Relaxed structures: WMoSe4

In WMoSe4, a fraction x of the Mo atoms was replaced by Hf. Every composition used one cell of 12 atoms with 2 of these sites, and the atoms and the lattice relaxed.

WMoSe4 (started in Cm), relaxed in vdW-DF2 (SIESTA):
12
Lattice="-0.0015 6.9109 0.0009 0.8274 3.4545 -5.9291 -6.8759 -1.7262 0.0463" pbc="T T T"
Se -0.995 5.182 -5.171
Se -0.995 8.638 -5.171
Se -4.5 3.457 -4.654
Se -4.5 6.912 -4.654
W -6.323 1.729 -3.897
W -6.324 5.184 -3.896
Se -1.414 3.455 -2.217
Se -1.415 6.91 -2.216
Se -4.907 1.729 -1.698
Se -4.907 5.184 -1.697
Mo -6.735 0.001 -0.95
Mo -6.736 3.457 -0.95

W2HfMoSe8 (P1), relaxed in r2SCAN+D3(BJ) (VASP):
12
Lattice="0.0057 6.7864 0.0009 0.8252 3.3931 -5.8335 -6.4514 -1.702 0.0981" pbc="T T T"
Se -0.895 5.09 -5.107
Se -0.931 8.485 -5.02
Se -4.163 3.387 -4.563
Se -4.153 6.778 -4.47
W -5.9 1.711 -3.737
W -5.903 5.063 -3.738
Se -1.386 3.357 -2.204
Se -1.381 6.828 -2.201
Se -4.504 1.651 -1.633
Se -4.502 5.123 -1.634
Mo -6.303 -0.004 -0.934
Hf -6.303 3.387 -0.909

W2HfMoSe8 (P1), relaxed in rev-vdW-DF2 (VASP):
12
Lattice="0.0057 6.7849 0.0008 0.8247 3.3925 -5.8299 -6.4327 -1.7017 0.1002" pbc="T T T"
Se -0.914 5.089 -5.108
Se -0.957 8.483 -5.022
Se -4.126 3.387 -4.556
Se -4.109 6.777 -4.464
W -5.879 1.709 -3.734
W -5.884 5.063 -3.736
Se -1.41 3.357 -2.205
Se -1.405 6.825 -2.202
Se -4.463 1.651 -1.625
Se -4.461 5.121 -1.625
Mo -6.284 -0.004 -0.935
Hf -6.285 3.386 -0.901

W2HfMoSe8 (P1), relaxed in vdW-DF2 (SIESTA):
12
Lattice="0.0114 7.0798 0.0031 0.8626 3.5386 -6.0805 -6.7718 -1.7807 0.095" pbc="T T T"
Se -0.927 5.312 -5.298
Se -0.954 8.852 -5.245
Se -4.395 3.526 -4.738
Se -4.375 7.065 -4.678
W -6.193 1.763 -3.935
W -6.19 5.295 -3.931
Se -1.399 3.506 -2.293
Se -1.392 7.118 -2.291
Se -4.78 1.719 -1.72
Se -4.772 5.333 -1.719
Mo -6.621 -0.013 -0.946
Hf -6.614 3.529 -0.933

WHfSe4 (P1), relaxed in r2SCAN+D3(BJ) (VASP):
12
Lattice="0.0011 6.8749 0.0003 0.8805 3.4374 -5.9894 -6.5368 -1.7198 0.1516" pbc="T T T"
Se -0.866 5.156 -5.157
Se -0.866 8.594 -5.157
Se -4.222 3.436 -4.543
Se -4.221 6.873 -4.543
W -5.955 1.718 -3.771
W -5.954 5.155 -3.771
Se -1.402 3.438 -2.299
Se -1.401 6.875 -2.298
Se -4.528 1.717 -1.639
Se -4.528 5.155 -1.639
Hf -6.372 -0.001 -0.949
Hf -6.372 3.436 -0.949

WHfSe4 (P1), relaxed in rev-vdW-DF2 (VASP):
12
Lattice="0.001 6.8779 0.0003 0.878 3.4389 -5.9868 -6.486 -1.7204 0.1562" pbc="T T T"
Se -0.893 5.158 -5.157
Se -0.892 8.597 -5.157
Se -4.148 3.438 -4.531
Se -4.147 6.877 -4.531
W -5.901 1.718 -3.78
W -5.901 5.157 -3.779
Se -1.419 3.439 -2.304
Se -1.419 6.878 -2.304
Se -4.463 1.718 -1.633
Se -4.462 5.157 -1.633
Hf -6.326 -0.001 -0.926
Hf -6.325 3.438 -0.926

WHfSe4 (P1), relaxed in vdW-DF2 (SIESTA):
12
Lattice="-0.0011 7.1644 0.0021 0.9162 3.5802 -6.2263 -6.8093 -1.79 0.1571" pbc="T T T"
Se -0.897 5.372 -5.365
Se -0.898 8.955 -5.364
Se -4.407 3.583 -4.723
Se -4.407 7.165 -4.722
W -6.201 1.791 -3.954
W -6.201 5.373 -3.953
Se -1.412 3.581 -2.374
Se -1.413 7.163 -2.373
Se -4.767 1.791 -1.706
Se -4.768 5.373 -1.705
Hf -6.641 0 -0.96
Hf -6.642 3.582 -0.959
